Relaxed structures: ThIrSi3

One point defect at a time was put into strained ThIrSi3: Si-on-Ir antisite; Ar interstitial; H interstitial. The perfect cell has 25 atoms. Its lattice was held, and the atoms relaxed.

A neutral Si-on-Ir antisite in ThIrSi3 (I4mm), under -2% of biaxial strain in the (001) plane (on the ordered crystal's own axes), 25-atom cell, relaxed in PBEsol:
{"group": "I4", "cell": {"a": 9.284, "c": 9.839}, "sites": [["Ir", "8c", 0.1072, 0.3028, 0.7538], ["Si", "2a", 0, 0, 0.2249], ["Si", "2a", 0, 0, 0.984], ["Si", "4b", 0, 0.5, 0.367], ["Si", "8c", 0.0968, 0.3003, 0.5136], ["Si", "8c", 0.0982, 0.8068, 0.371], ["Si", "8c", 0.1023, 0.7879, 0.8627], ["Th", "2a", 0, 0, 0.6138], ["Th", "8c", 0.098, 0.294, 0.1023]]}

A neutral Ar interstitial in ThIrSi3 (I4mm), under -2% of biaxial strain in the (001) plane (on the ordered crystal's own axes), 25-atom cell, relaxed in PBEsol:
{"group": "I4", "cell": {"a": 9.284, "c": 9.839}, "sites": [["Ar", "2a", 0, 0, 0.0179], ["Ir", "2a", 0, 0, 0.4702], ["Ir", "8c", 0.1005, 0.3042, 0.9616], ["Si", "2a", 0, 0, 0.2447], ["Si", "4b", 0, 0.5, 0.0768], ["Si", "8c", 0.0916, 0.2975, 0.7259], ["Si", "8c", 0.1048, 0.7983, 0.5734], ["Si", "8c", 0.1186, 0.7628, 0.0737], ["Th", "2a", 0, 0, 0.7715], ["Th", "8c", 0.0984, 0.2969, 0.3063]]}

A neutral H interstitial in ThIrSi3 (I4mm), under -2% of biaxial strain in the (001) plane (on the ordered crystal's own axes), 25-atom cell, relaxed in PBEsol:
26
Lattice="-2.0759 -6.2278 4.9194 -6.2278 2.0759 -4.9194 6.2278 -2.0759 -4.9194" pbc="T T T"
Si -0.004 -2.1 -7.515
Si -2.064 -0.033 -7.536
Ir -0.004 -0.024 -6.396
Th -2.037 -2.119 -4.886
Th 2.079 -2.099 -4.935
Th -6.228 2.059 -4.91
Si 0.001 -4.183 -4.048
Si -4.149 0.041 -3.978
Si -0.001 -0.03 -4.025
Si 2.084 -4.199 -2.7
Si -0.003 -6.195 -2.589
Si -2.098 -4.177 -2.599
Si -4.153 -2.07 -2.613
Si -0.005 -2.123 -2.602
Si -2.055 -0.011 -2.594
Ir 2.077 -6.232 -1.493
Ir -6.229 -2.11 -1.492
Ir -2.078 -2.095 -1.493
Ir 2.08 -2.126 -1.497
H 2.072 -3.524 -0.574
Th -4.146 -4.181 -0.011
Th -0.05 -4.19 0.033
Si 2.068 -6.242 0.878
Si -2.07 -2.094 0.867
Si 0.003 -6.257 2.309
Si -2.08 -4.16 2.319
